Relaxed structures: CsCaF3

Biaxial strain was applied to CsCaF3 in the (001) plane. Positive strain is tensile. Indices refer to the conventional cell of the ordered crystal (Pm-3m). The atoms and the rest of the lattice relaxed, so that the only stress is the imposed one.

CsCaF3 (Pm-3m), -2% biaxial strain in the (001) plane, relaxed in PBEsol (Quantum ESPRESSO):
{"group": "P4/mmm", "cell": {"a": 4.397, "c": 4.534}, "sites": [["Ca", "1d", 0.5, 0.5, 0.5], ["Cs", "1a", 0, 0, 0], ["F", "1c", 0.5, 0.5, 0], ["F", "2e", 0, 0.5, 0.5]]}

CsCaF3 (Pm-3m), -2% biaxial strain in the (001) plane, relaxed in LDA (CP2K):
{"group": "P4/mmm", "cell": {"a": 4.341, "c": 4.472}, "sites": [["Ca", "1d", 0.5, 0.5, 0.5], ["Cs", "1a", 0, 0, 0], ["F", "1c", 0.5, 0.5, 0], ["F", "2e", 0, 0.5, 0.5]]}

CsCaF3 (Pm-3m), -1% biaxial strain in the (001) plane, relaxed in PBEsol (Quantum ESPRESSO):
{"group": "P4/mmm", "cell": {"a": 4.442, "c": 4.51}, "sites": [["Ca", "1d", 0.5, 0.5, 0.5], ["Cs", "1a", 0, 0, 0], ["F", "1c", 0.5, 0.5, 0], ["F", "2e", 0, 0.5, 0.5]]}

CsCaF3 (Pm-3m), -1% biaxial strain in the (001) plane, relaxed in LDA (CP2K):
{"group": "P4/mmm", "cell": {"a": 4.385, "c": 4.45}, "sites": [["Ca", "1d", 0.5, 0.5, 0.5], ["Cs", "1a", 0, 0, 0], ["F", "1c", 0.5, 0.5, 0], ["F", "2e", 0, 0.5, 0.5]]}

CsCaF3 (Pm-3m), +1% biaxial strain in the (001) plane, relaxed in PBEsol (Quantum ESPRESSO):
{"group": "P4/mmm", "cell": {"a": 4.531, "c": 4.465}, "sites": [["Ca", "1d", 0.5, 0.5, 0.5], ["Cs", "1a", 0, 0, 0], ["F", "1c", 0.5, 0.5, 0], ["F", "2e", 0, 0.5, 0.5]]}

CsCaF3 (Pm-3m), +1% biaxial strain in the (001) plane, relaxed in LDA (CP2K):
{"group": "P4/mmm", "cell": {"a": 4.474, "c": 4.41}, "sites": [["Ca", "1d", 0.5, 0.5, 0.5], ["Cs", "1a", 0, 0, 0], ["F", "1c", 0.5, 0.5, 0], ["F", "2e", 0, 0.5, 0.5]]}

CsCaF3 (Pm-3m), +2% biaxial strain in the (001) plane, relaxed in PBEsol (Quantum ESPRESSO):
{"group": "P4/mmm", "cell": {"a": 4.576, "c": 4.445}, "sites": [["Ca", "1d", 0.5, 0.5, 0.5], ["Cs", "1a", 0, 0, 0], ["F", "1c", 0.5, 0.5, 0], ["F", "2e", 0, 0.5, 0.5]]}

CsCaF3 (Pm-3m), +2% biaxial strain in the (001) plane, relaxed in LDA (CP2K):
{"group": "P4/mmm", "cell": {"a": 4.518, "c": 4.392}, "sites": [["Ca", "1d", 0.5, 0.5, 0.5], ["Cs", "1a", 0, 0, 0], ["F", "1c", 0.5, 0.5, 0], ["F", "2e", 0, 0.5, 0.5]]}

CsCaF3 (Pm-3m), +2% biaxial strain in the (001) plane, other dimensions held, relaxed in PBEsol (Quantum ESPRESSO):
{"group": "P4/mmm", "cell": {"a": 4.576, "c": 4.487}, "sites": [["Ca", "1d", 0.5, 0.5, 0.5], ["Cs", "1a", 0, 0, 0], ["F", "1c", 0.5, 0.5, 0], ["F", "2e", 0, 0.5, 0.5]]}

CsCaF3 (Pm-3m), +2% biaxial strain in the (001) plane, other dimensions held, relaxed in LDA (CP2K):
{"group": "P4/mmm", "cell": {"a": 4.518, "c": 4.43}, "sites": [["Ca", "1d", 0.5, 0.5, 0.5], ["Cs", "1a", 0, 0, 0], ["F", "1c", 0.5, 0.5, 0], ["F", "2e", 0, 0.5, 0.5]]}
